Relaxed structures: Ti3Ga

Films of Ti3Ga with (0001) faces were cut to different thicknesses. Each has the bulk's composition, and bare surfaces. The in-plane lattice was held at the bulk's, and all atoms relaxed.

The (0001) surface of Ti3Ga (P63/mmc), 6.9 Å film, relaxed in r2SCAN:
12
Lattice="5.6844 0 0 -2.8422 4.9228 0 0 0 17.5909" pbc="T T F"
Ti 1.472 0.85 6.542
Ti 4.213 0.85 6.542
Ti 2.842 3.224 6.542
Ga 0 3.282 6.461
Ga 2.842 1.641 8.795
Ti 0 1.676 8.795
Ti -1.391 4.085 8.795
Ti 1.391 4.085 8.795
Ti 1.472 0.85 11.049
Ti 4.213 0.85 11.049
Ti 2.842 3.224 11.049
Ga 0 3.282 11.129

The (0001) surface of Ti3Ga (P63/mmc), 6.9 Å film, relaxed in PBEsol:
12
Lattice="5.6235 0 0 -2.8117 4.8701 0 0 0 17.5909" pbc="T T F"
Ga 0 3.247 6.482
Ti 1.462 0.844 6.557
Ti 4.162 0.844 6.557
Ti 2.812 3.182 6.557
Ga 2.812 1.623 8.795
Ti 0 1.652 8.795
Ti -1.381 4.044 8.795
Ti 1.381 4.044 8.795
Ti 1.462 0.844 11.034
Ti 4.162 0.844 11.034
Ti 2.812 3.182 11.034
Ga 0 3.247 11.109

The (0001) surface of Ti3Ga (P63/mmc), 11.5 Å film, relaxed in r2SCAN:
20
Lattice="5.6844 0 0 -2.8422 4.9228 0 0 0 22.1817" pbc="T T F"
Ti 1.454 0.839 6.503
Ti 4.231 0.839 6.503
Ti 2.842 3.244 6.503
Ga 0 3.282 6.509
Ga 2.842 1.641 8.779
Ti 0 1.657 8.759
Ti -1.408 4.095 8.759
Ti 1.408 4.095 8.759
Ti 1.459 0.842 11.091
Ti 4.225 0.842 11.091
Ti 2.842 3.238 11.091
Ga 0 3.282 11.091
Ga 2.842 1.641 13.403
Ti 0 1.657 13.423
Ti -1.408 4.095 13.423
Ti 1.408 4.095 13.423
Ti 1.454 0.839 15.678
Ti 4.231 0.839 15.678
Ti 2.842 3.244 15.678
Ga 0 3.282 15.673

The (0001) surface of Ti3Ga (P63/mmc), 11.5 Å film, relaxed in PBEsol:
20
Lattice="5.6235 0 0 -2.8117 4.8701 0 0 0 22.1817" pbc="T T F"
Ga 0 3.247 6.483
Ti 1.466 0.846 6.568
Ti 4.157 0.846 6.568
Ti 2.812 3.177 6.568
Ti 0 1.637 8.766
Ga 2.812 1.623 8.816
Ti -1.394 4.051 8.766
Ti 1.394 4.051 8.766
Ti 1.433 0.827 11.091
Ti 4.191 0.827 11.091
Ga 0 3.247 11.091
Ti 2.812 3.216 11.091
Ti 0 1.637 13.415
Ga 2.812 1.623 13.365
Ti -1.394 4.051 13.415
Ti 1.394 4.051 13.415
Ti 1.466 0.846 15.614
Ti 4.157 0.846 15.614
Ti 2.812 3.177 15.614
Ga 0 3.247 15.698

The (0001) surface of Ti3Ga (P63/mmc), 16.1 Å film, relaxed in r2SCAN:
28
Lattice="5.6844 0 0 -2.8422 4.9228 0 0 0 26.7726" pbc="T T F"
Ti 1.456 0.84 6.511
Ti 4.229 0.84 6.511
Ti 2.842 3.242 6.511
Ga 0 3.282 6.466
Ti 0 1.664 8.739
Ti -1.401 4.091 8.739
Ti 1.401 4.091 8.739
Ga 2.842 1.641 8.774
Ti 1.455 0.84 11.088
Ti 4.229 0.84 11.088
Ti 2.842 3.243 11.088
Ga 0 3.282 11.07
Ga 2.842 1.641 13.386
Ti 0 1.669 13.386
Ti -1.396 4.088 13.386
Ti 1.396 4.088 13.386
Ti 1.455 0.84 15.685
Ti 4.229 0.84 15.685
Ti 2.842 3.243 15.685
Ga 0 3.282 15.703
Ga 2.842 1.641 17.999
Ti 0 1.664 18.034
Ti -1.401 4.091 18.034
Ti 1.401 4.091 18.034
Ti 1.456 0.84 20.261
Ti 4.229 0.84 20.261
Ti 2.842 3.242 20.261
Ga 0 3.282 20.307

The (0001) surface of Ti3Ga (P63/mmc), 16.1 Å film, relaxed in PBEsol:
28
Lattice="5.6235 0 0 -2.8117 4.8701 0 0 0 26.7726" pbc="T T F"
Ga 0 3.247 6.482
Ti 1.464 0.845 6.575
Ti 4.16 0.845 6.575
Ti 2.812 3.18 6.575
Ti 0 1.639 8.76
Ga 2.812 1.623 8.818
Ti -1.392 4.051 8.76
Ti 1.392 4.051 8.76
Ti 1.432 0.827 11.1
Ti 4.191 0.827 11.1
Ga 0 3.247 11.077
Ti 2.812 3.216 11.1
Ti 0 1.648 13.386
Ga 2.812 1.623 13.386
Ti -1.384 4.046 13.386
Ti 1.384 4.046 13.386
Ti 1.432 0.827 15.672
Ti 4.191 0.827 15.672
Ga 0 3.247 15.695
Ti 2.812 3.216 15.672
Ti 0 1.639 18.013
Ga 2.812 1.623 17.954
Ti -1.392 4.051 18.013
Ti 1.392 4.051 18.013
Ti 1.464 0.845 20.197
Ti 4.16 0.845 20.197
Ti 2.812 3.18 20.197
Ga 0 3.247 20.29

The (0001) surface of Ti3Ga (P63/mmc), 20.7 Å film, relaxed in r2SCAN:
36
Lattice="5.6844 0 0 -2.8422 4.9228 0 0 0 31.3634" pbc="T T F"
Ti 1.454 0.84 6.496
Ti 4.23 0.84 6.496
Ti 2.842 3.244 6.496
Ga 0 3.282 6.459
Ti 0 1.662 8.724
Ti -1.403 4.092 8.724
Ti 1.403 4.092 8.724
Ga 2.842 1.641 8.758
Ti 1.455 0.84 11.076
Ti 4.23 0.84 11.076
Ti 2.842 3.243 11.076
Ga 0 3.282 11.055
Ga 2.842 1.641 13.374
Ti 0 1.674 13.367
Ti -1.393 4.086 13.367
Ti 1.393 4.086 13.367
Ti 1.455 0.84 15.682
Ti 4.229 0.84 15.682
Ti 2.842 3.242 15.682
Ga 0 3.282 15.682
Ga 2.842 1.641 17.989
Ti 0 1.674 17.997
Ti -1.393 4.086 17.997
Ti 1.393 4.086 17.997
Ti 1.455 0.84 20.287
Ti 4.23 0.84 20.287
Ti 2.842 3.243 20.287
Ga 0 3.282 20.308
Ga 2.842 1.641 22.605
Ti 0 1.662 22.64
Ti -1.403 4.092 22.64
Ti 1.403 4.092 22.64
Ti 1.454 0.84 24.867
Ti 4.23 0.84 24.867
Ti 2.842 3.244 24.867
Ga 0 3.282 24.905

The (0001) surface of Ti3Ga (P63/mmc), 20.7 Å film, relaxed in PBEsol:
36
Lattice="5.6235 0 0 -2.8117 4.8701 0 0 0 31.3634" pbc="T T F"
Ga 0 3.247 6.474
Ti 1.466 0.846 6.578
Ti 4.158 0.846 6.578
Ti 2.812 3.177 6.578
Ti 0 1.641 8.756
Ga 2.812 1.623 8.82
Ti -1.391 4.05 8.756
Ti 1.391 4.05 8.756
Ti 1.432 0.827 11.101
Ti 4.191 0.827 11.101
Ga 0 3.247 11.077
Ti 2.812 3.216 11.101
Ga 2.812 1.623 13.386
Ti 0 1.652 13.38
Ti -1.381 4.044 13.38
Ti 1.381 4.044 13.38
Ti 1.436 0.829 15.682
Ti 4.188 0.829 15.682
Ga 0 3.247 15.682
Ti 2.812 3.213 15.682
Ga 2.812 1.623 17.977
Ti 0 1.652 17.983
Ti -1.381 4.044 17.983
Ti 1.381 4.044 17.983
Ti 1.432 0.827 20.263
Ti 4.191 0.827 20.263
Ga 0 3.247 20.286
Ti 2.812 3.216 20.263
Ga 2.812 1.623 22.544
Ti 0 1.641 22.608
Ti -1.391 4.05 22.608
Ti 1.391 4.05 22.608
Ti 1.466 0.846 24.785
Ti 4.158 0.846 24.785
Ti 2.812 3.177 24.785
Ga 0 3.247 24.889
